Relaxed structures: Pb2SSe

The S and Se atoms of Pb2SSe were arranged in different patterns on the sites that they share. All patterns used one cell of 16 atoms with 8 of these sites, and the atoms and the lattice relaxed.

Pb2SSe (Imma), relaxed in PBE (VASP):
{"group": "Imma", "cell": {"a": 8.646, "b": 12.227, "c": 8.647}, "sites": [["Pb", "4e", 0, 0.25, 0.0067], ["Pb", "4e", 0, 0.25, 0.494], ["Pb", "8g", 0.25, 0.0032, 0.25], ["S", "4b", 0, 0, 0.5], ["S", "4c", 0.25, 0.25, 0.25], ["Se", "4a", 0, 0, 0], ["Se", "4d", 0.25, 0.25, 0.75]]}

Pb2SSe (Fd-3m), relaxed in PBE (VASP):
{"group": "Fd-3m", "origin": 2, "cell": {"a": 12.222}, "sites": [["Pb", "32e", 0.0032, 0.0032, 0.7468], ["S", "16d", 0, 0, 0.5], ["Se", "16c", 0, 0, 0]]}
